Mn6AlGaC2 (Fm-3m)

This crystal was modelled from Mn3AlC (Pm-3m) by replacing 50% of the Al by Ga in an ordered pattern.

We optimised the atoms and lattice with plane-wave PBE in GPAW, keeping the symmetry. We then ran AM05 (VASP) on the result. For comparison we relaxed it with the machine-learned potential MACE-MPA-0 and r2SCAN (VASP).

Computing times, on virtual CPUs of a shared server
Method | k-points | One run
PBE (GPAW) | 8×8×8 | 2 min on 8 CPUs
AM05 (VASP) | 8×8×8 | not given
r2SCAN (VASP) | 8×8×8 | not given
MACE-MPA-0 | n/a | under 1 s on 1 CPU
One run is the wall time to compute the 10-atom cell from scratch, at fixed geometry with those k-points, plus any analysis of its bands, orbitals and charges, which differs between methods.

The density of states is a broadened average over interpolated bands, and can be 20% or more from the value at the Fermi level itself. The formation energy's elemental references include diamond-cubic C and antiferromagnetic fcc Mn. The spins were started parallel, and another order may lie lower. A review of the runs doubts the density of states, as the k-mesh, or the interpolation on it, may be too coarse.

The crystal is cubic (Fm-3m). Its primitive cell in POSCAR format:
Mn6AlGaC2
1.0
3.8115 0 3.8115
0 3.8115 3.8115
-3.8115 0 3.8115
C Ga Al Mn
2 1 1 6
Direct
0.25 0.5 0.75
0.75 0.5 0.25
0 0 0
0.5 0 0.5
0 0.5 0
0.5 0.5 0.5
0 0.5 0.5
0.5 0.5 0
0.5 0 0
0 0 0.5

Property | Method and value
Formation energy (eV/atom) | PBE gives −0.167, MACE-MPA-0 gives −0.224
Spin moment per atom (μB) | PBE gives 0.78, r2SCAN gives 1.92, AM05 gives 0.81
Volume per atom (Å³) | PBE gives 11.07, MACE-MPA-0 gives 11.44
Bulk modulus (GPa) | MACE-MPA-0 gives 164
Density of states within 0.4 eV of E_F (states/eV per atom) | PBE gives 0.85, r2SCAN gives 0.49, AM05 gives 0.93

It has no band gap in PBE, and the states at the Fermi level are mainly Mn d.

At 0 K, MACE-MPA-0 finds no imaginary vibration in a supercell of 80 atoms.